Monoclinic ZrW2N3 from first principles

ZrW2N3 was derived from ZrNb2N3 (C2/m; itself made from NbN by substitution) by replacing Nb by W.

VASP relaxed the cell in PBE, with PBE PAW potentials (N, Zr_sv, W_sv), a 520 eV cutoff, Gaussian smearing of 0.1 eV.

Computing times, on virtual CPUs of a shared server
Method | k-points | One run
PBE (VASP) | 9×5×9 | 3.2 min on 4 CPUs
r2SCAN (VASP) | 9×5×9 | 2.8 min on 6 CPUs
One run is the wall time to compute the 12-atom cell from scratch, at fixed geometry with those k-points, plus any analysis of its bands, orbitals and charges, which differs between methods.

A machine-learned potential finds that this structure, once disturbed, distorts and gains at least 122 meV per atom. The density of states is a broadened average over interpolated bands, and can be 20% or more from the value at the Fermi level itself.

The crystal is monoclinic (C2/m). Its primitive cell in fractional coordinates:
a, b, c = 3.394, 5.822, 6.951 Å; α, β, γ = 101.41°, 104.13°, 90°
N 0.3292 0.4422 0.6584
N 0.9987 0.2485 0.9974
N 0.664 0.0828 0.328
N 0.336 0.9172 0.672
N 0.0013 0.7515 0.0026
N 0.6708 0.5578 0.3416
Zr 0.8326 0.1807 0.6653
Zr 0.1674 0.8193 0.3347
W 0.5 0.5 0
W 0.1556 0.3159 0.3112
W 0.5 0 0
W 0.8444 0.6841 0.6888

Formation energy (eV/atom): PBE gives −0.446
Volume per atom (Å³): PBE gives 10.87
Density of states within 0.4 eV of E_F (states/eV per atom): PBE gives 0.52

It has no band gap in PBE, and the states at the Fermi level are mainly W d. Local-orbital PBE in the program SIESTA disagrees on the formation energy, giving −0.632 eV/atom. The machine-learned potential MACE-MPA-0 has no result, as it relaxes the crystal to another structure.